Relaxed structures: Ga3AlN3P

One point defect at a time was put into Ga3AlN3P: N vacancy (site 2 of 6); Al-on-Ga antisite (site 2 of 6); Ga vacancy (site 4 of 6). The perfect cell has 48 atoms. Its lattice was held, and the atoms relaxed.

Ga3AlN3P (P3m1), relaxed in r2SCAN:
{"group": "P3m1", "cell": {"a": 3.316, "c": 21.926}, "sites": [["Al", "1a", 0, 0, 0.3928], ["Al", "1c", "2/3", "1/3", 0.5032], ["Ga", "1a", 0, 0, 0.1226], ["Ga", "1a", 0, 0, 0.6165], ["Ga", "1a", 0, 0, 0.8487], ["Ga", "1c", "2/3", "1/3", 0.0066], ["Ga", "1c", "2/3", "1/3", 0.2797], ["Ga", "1c", "2/3", "1/3", 0.7323], ["N", "1a", 0, 0, 0.4788], ["N", "1a", 0, 0, 0.706], ["N", "1c", "2/3", "1/3", 0.0957], ["N", "1c", "2/3", "1/3", 0.3693], ["N", "1c", "2/3", "1/3", 0.5895], ["N", "1c", "2/3", "1/3", 0.822], ["P", "1a", 0, 0, 0.23], ["P", "1a", 0, 0, 0.9564]]}

Ga3AlN3P (P3m1), relaxed in r2SCAN+D4:
{"group": "P3m1", "cell": {"a": 3.303, "c": 21.855}, "sites": [["Al", "1a", 0, 0, 0.3928], ["Al", "1c", "2/3", "1/3", 0.5032], ["Ga", "1a", 0, 0, 0.1226], ["Ga", "1a", 0, 0, 0.6165], ["Ga", "1a", 0, 0, 0.8486], ["Ga", "1c", "2/3", "1/3", 0.0067], ["Ga", "1c", "2/3", "1/3", 0.2797], ["Ga", "1c", "2/3", "1/3", 0.7323], ["N", "1a", 0, 0, 0.4789], ["N", "1a", 0, 0, 0.706], ["N", "1c", "2/3", "1/3", 0.0957], ["N", "1c", "2/3", "1/3", 0.3694], ["N", "1c", "2/3", "1/3", 0.5895], ["N", "1c", "2/3", "1/3", 0.822], ["P", "1a", 0, 0, 0.2299], ["P", "1a", 0, 0, 0.9562]]}

A neutral N vacancy (site 2 of 6) in Ga3AlN3P (P3m1), 48-atom cell, relaxed in r2SCAN:
{"group": "P31m", "cell": {"a": 5.743, "c": 21.926}, "sites": [["Al", "1a", 0, 0, 0.6006], ["Al", "2b", "1/3", "2/3", 0.6079], ["Al", "3c", 0, 0.3527, 0.4981], ["Ga", "1a", 0, 0, 0.1511], ["Ga", "1a", 0, 0, 0.3847], ["Ga", "1a", 0, 0, 0.8777], ["Ga", "2b", "1/3", "2/3", 0.1512], ["Ga", "2b", "1/3", "2/3", 0.3839], ["Ga", "2b", "1/3", "2/3", 0.8768], ["Ga", "3c", 0, 0.3304, 0.7194], ["Ga", "3c", 0, 0.3328, 0.2679], ["Ga", "3c", 0, 0.3337, 0.9933], ["N", "1a", 0, 0, 0.2953], ["N", "2b", "1/3", "2/3", 0.295], ["N", "2b", "1/3", "2/3", 0.5217], ["N", "3c", 0, 0.3324, 0.629], ["N", "3c", 0, 0.3329, 0.4121], ["N", "3c", 0, 0.3332, 0.1785], ["N", "3c", 0, 0.3337, 0.9043], ["P", "1a", 0, 0, 0.0435], ["P", "1a", 0, 0, 0.7704], ["P", "2b", "1/3", "2/3", 0.0437], ["P", "2b", "1/3", "2/3", 0.7687]]}

A neutral N vacancy (site 2 of 6) in Ga3AlN3P (P3m1), 48-atom cell, relaxed in PBEsol:
{"group": "P31m", "cell": {"a": 5.731, "c": 21.965}, "sites": [["Al", "1a", 0, 0, 0.5995], ["Al", "2b", "1/3", "2/3", 0.6073], ["Al", "3c", 0, 0.35, 0.498], ["Ga", "1a", 0, 0, 0.1519], ["Ga", "1a", 0, 0, 0.3846], ["Ga", "1a", 0, 0, 0.878], ["Ga", "2b", "1/3", "2/3", 0.1521], ["Ga", "2b", "1/3", "2/3", 0.3841], ["Ga", "2b", "1/3", "2/3", 0.877], ["Ga", "3c", 0, 0.3303, 0.7184], ["Ga", "3c", 0, 0.333, 0.2683], ["Ga", "3c", 0, 0.3336, 0.993], ["N", "1a", 0, 0, 0.2952], ["N", "2b", "1/3", "2/3", 0.295], ["N", "2b", "1/3", "2/3", 0.5213], ["N", "3c", 0, 0.332, 0.6286], ["N", "3c", 0, 0.3325, 0.4117], ["N", "3c", 0, 0.3333, 0.1788], ["N", "3c", 0, 0.3337, 0.9043], ["P", "1a", 0, 0, 0.0444], ["P", "1a", 0, 0, 0.7708], ["P", "2b", "1/3", "2/3", 0.0446], ["P", "2b", "1/3", "2/3", 0.7692]]}

A neutral N vacancy (site 2 of 6) in Ga3AlN3P (P3m1), 48-atom cell, relaxed in r2SCAN+D4:
{"group": "P31m", "cell": {"a": 5.721, "c": 21.855}, "sites": [["Al", "1a", 0, 0, 0.6002], ["Al", "2b", "1/3", "2/3", 0.6078], ["Al", "3c", 0, 0.3515, 0.4982], ["Ga", "1a", 0, 0, 0.1512], ["Ga", "1a", 0, 0, 0.3847], ["Ga", "1a", 0, 0, 0.8777], ["Ga", "2b", "1/3", "2/3", 0.1514], ["Ga", "2b", "1/3", "2/3", 0.3841], ["Ga", "2b", "1/3", "2/3", 0.8767], ["Ga", "3c", 0, 0.3302, 0.7193], ["Ga", "3c", 0, 0.3329, 0.268], ["Ga", "3c", 0, 0.3337, 0.9932], ["N", "1a", 0, 0, 0.2953], ["N", "2b", "1/3", "2/3", 0.295], ["N", "2b", "1/3", "2/3", 0.5216], ["N", "3c", 0, 0.3322, 0.6289], ["N", "3c", 0, 0.3326, 0.4121], ["N", "3c", 0, 0.3333, 0.1786], ["N", "3c", 0, 0.3338, 0.9042], ["P", "1a", 0, 0, 0.0437], ["P", "1a", 0, 0, 0.7706], ["P", "2b", "1/3", "2/3", 0.044], ["P", "2b", "1/3", "2/3", 0.7689]]}

A neutral Al-on-Ga antisite (site 2 of 6) in Ga3AlN3P (P3m1), 48-atom cell, relaxed in r2SCAN:
{"group": "P31m", "cell": {"a": 5.743, "c": 21.926}, "sites": [["Al", "1a", 0, 0, 0.497], ["Al", "1a", 0, 0, 0.7174], ["Al", "2b", "1/3", "2/3", 0.497], ["Al", "3c", 0, 0.6652, 0.6074], ["Ga", "1a", 0, 0, 0.2677], ["Ga", "1a", 0, 0, 0.9933], ["Ga", "2b", "1/3", "2/3", 0.2677], ["Ga", "2b", "1/3", "2/3", 0.7211], ["Ga", "2b", "1/3", "2/3", 0.9931], ["Ga", "3c", 0, 0.6666, 0.1513], ["Ga", "3c", 0, 0.6667, 0.3836], ["Ga", "3c", 0, 0.6668, 0.8771], ["N", "1a", 0, 0, 0.178], ["N", "1a", 0, 0, 0.4107], ["N", "1a", 0, 0, 0.6319], ["N", "1a", 0, 0, 0.9044], ["N", "2b", "1/3", "2/3", 0.178], ["N", "2b", "1/3", "2/3", 0.4107], ["N", "2b", "1/3", "2/3", 0.6308], ["N", "2b", "1/3", "2/3", 0.9041], ["N", "3c", 0, 0.6667, 0.2941], ["N", "3c", 0, 0.6669, 0.5214], ["P", "3c", 0, 0.6664, 0.0436], ["P", "3c", 0, 0.6726, 0.7698]]}

A neutral Al-on-Ga antisite (site 2 of 6) in Ga3AlN3P (P3m1), 48-atom cell, relaxed in PBEsol:
{"group": "P31m", "cell": {"a": 5.731, "c": 21.965}, "sites": [["Al", "1a", 0, 0, 0.4969], ["Al", "1a", 0, 0, 0.7164], ["Al", "2b", "1/3", "2/3", 0.4968], ["Al", "3c", 0, 0.665, 0.6071], ["Ga", "1a", 0, 0, 0.2679], ["Ga", "1a", 0, 0, 0.9931], ["Ga", "2b", "1/3", "2/3", 0.2679], ["Ga", "2b", "1/3", "2/3", 0.7204], ["Ga", "2b", "1/3", "2/3", 0.9928], ["Ga", "3c", 0, 0.6666, 0.1518], ["Ga", "3c", 0, 0.6667, 0.3836], ["Ga", "3c", 0, 0.6668, 0.8774], ["N", "1a", 0, 0, 0.1782], ["N", "1a", 0, 0, 0.4105], ["N", "1a", 0, 0, 0.631], ["N", "1a", 0, 0, 0.9045], ["N", "2b", "1/3", "2/3", 0.1783], ["N", "2b", "1/3", "2/3", 0.4105], ["N", "2b", "1/3", "2/3", 0.6305], ["N", "2b", "1/3", "2/3", 0.9041], ["N", "3c", 0, 0.6667, 0.521], ["N", "3c", 0, 0.6667, 0.2942], ["P", "3c", 0, 0.6664, 0.0443], ["P", "3c", 0, 0.6734, 0.7702]]}

A neutral Al-on-Ga antisite (site 2 of 6) in Ga3AlN3P (P3m1), 48-atom cell, relaxed in r2SCAN+D4:
{"group": "P31m", "cell": {"a": 5.721, "c": 21.855}, "sites": [["Al", "1a", 0, 0, 0.497], ["Al", "1a", 0, 0, 0.7174], ["Al", "2b", "1/3", "2/3", 0.497], ["Al", "3c", 0, 0.6652, 0.6074], ["Ga", "1a", 0, 0, 0.2677], ["Ga", "1a", 0, 0, 0.9933], ["Ga", "2b", "1/3", "2/3", 0.2677], ["Ga", "2b", "1/3", "2/3", 0.721], ["Ga", "2b", "1/3", "2/3", 0.9931], ["Ga", "3c", 0, 0.6666, 0.1513], ["Ga", "3c", 0, 0.6667, 0.3836], ["Ga", "3c", 0, 0.6668, 0.8771], ["N", "1a", 0, 0, 0.178], ["N", "1a", 0, 0, 0.4106], ["N", "1a", 0, 0, 0.6317], ["N", "1a", 0, 0, 0.9044], ["N", "2b", "1/3", "2/3", 0.178], ["N", "2b", "1/3", "2/3", 0.4106], ["N", "2b", "1/3", "2/3", 0.6308], ["N", "2b", "1/3", "2/3", 0.9041], ["N", "3c", 0, 0.6667, 0.2941], ["N", "3c", 0, 0.6669, 0.5213], ["P", "3c", 0, 0.6665, 0.0438], ["P", "3c", 0, 0.6727, 0.77]]}

A neutral Ga vacancy (site 4 of 6) in Ga3AlN3P (P3m1), 48-atom cell, relaxed in r2SCAN:
{"group": "P31m", "cell": {"a": 5.743, "c": 21.926}, "sites": [["Al", "1a", 0, 0, 0.4937], ["Al", "2b", "1/3", "2/3", 0.4946], ["Al", "3c", 0, 0.6673, 0.6053], ["Ga", "1a", 0, 0, 0.7186], ["Ga", "1a", 0, 0, 0.9929], ["Ga", "2b", "1/3", "2/3", 0.2697], ["Ga", "2b", "1/3", "2/3", 0.7186], ["Ga", "2b", "1/3", "2/3", 0.9906], ["Ga", "3c", 0, 0.6668, 0.3805], ["Ga", "3c", 0, 0.6675, 0.8768], ["Ga", "3c", 0, 0.6744, 0.1636], ["N", "1a", 0, 0, 0.1703], ["N", "1a", 0, 0, 0.4087], ["N", "1a", 0, 0, 0.6312], ["N", "1a", 0, 0, 0.9031], ["N", "2b", "1/3", "2/3", 0.1783], ["N", "2b", "1/3", "2/3", 0.4108], ["N", "2b", "1/3", "2/3", 0.6311], ["N", "2b", "1/3", "2/3", 0.9016], ["N", "3c", 0, 0.6197, 0.2953], ["N", "3c", 0, 0.6678, 0.5212], ["P", "3c", 0, 0.663, 0.045], ["P", "3c", 0, 0.6669, 0.7699]]}

A neutral Ga vacancy (site 4 of 6) in Ga3AlN3P (P3m1), 48-atom cell, relaxed in PBEsol:
{"group": "P31m", "cell": {"a": 5.731, "c": 21.965}, "sites": [["Al", "1a", 0, 0, 0.4935], ["Al", "2b", "1/3", "2/3", 0.494], ["Al", "3c", 0, 0.667, 0.605], ["Ga", "1a", 0, 0, 0.718], ["Ga", "1a", 0, 0, 0.9932], ["Ga", "2b", "1/3", "2/3", 0.2705], ["Ga", "2b", "1/3", "2/3", 0.7181], ["Ga", "2b", "1/3", "2/3", 0.9905], ["Ga", "3c", 0, 0.6678, 0.8771], ["Ga", "3c", 0, 0.6679, 0.3798], ["Ga", "3c", 0, 0.6741, 0.1653], ["N", "1a", 0, 0, 0.1696], ["N", "1a", 0, 0, 0.4084], ["N", "1a", 0, 0, 0.6307], ["N", "1a", 0, 0, 0.9034], ["N", "2b", "1/3", "2/3", 0.1788], ["N", "2b", "1/3", "2/3", 0.4099], ["N", "2b", "1/3", "2/3", 0.6308], ["N", "2b", "1/3", "2/3", 0.9016], ["N", "3c", 0, 0.6268, 0.2944], ["N", "3c", 0, 0.6675, 0.5207], ["P", "3c", 0, 0.6622, 0.0464], ["P", "3c", 0, 0.6671, 0.7702]]}

A neutral Ga vacancy (site 4 of 6) in Ga3AlN3P (P3m1), 48-atom cell, relaxed in r2SCAN+D4:
{"group": "P31m", "cell": {"a": 5.721, "c": 21.855}, "sites": [["Al", "1a", 0, 0, 0.4936], ["Al", "2b", "1/3", "2/3", 0.4943], ["Al", "3c", 0, 0.6671, 0.6053], ["Ga", "1a", 0, 0, 0.7185], ["Ga", "1a", 0, 0, 0.9931], ["Ga", "2b", "1/3", "2/3", 0.2698], ["Ga", "2b", "1/3", "2/3", 0.7186], ["Ga", "2b", "1/3", "2/3", 0.9908], ["Ga", "3c", 0, 0.6675, 0.3801], ["Ga", "3c", 0, 0.6676, 0.877], ["Ga", "3c", 0, 0.6744, 0.1641], ["N", "1a", 0, 0, 0.1703], ["N", "1a", 0, 0, 0.4086], ["N", "1a", 0, 0, 0.6311], ["N", "1a", 0, 0, 0.9033], ["N", "2b", "1/3", "2/3", 0.1783], ["N", "2b", "1/3", "2/3", 0.4104], ["N", "2b", "1/3", "2/3", 0.631], ["N", "2b", "1/3", "2/3", 0.9018], ["N", "3c", 0, 0.6236, 0.2947], ["N", "3c", 0, 0.6676, 0.521], ["P", "3c", 0, 0.6629, 0.0456], ["P", "3c", 0, 0.6669, 0.7701]]}
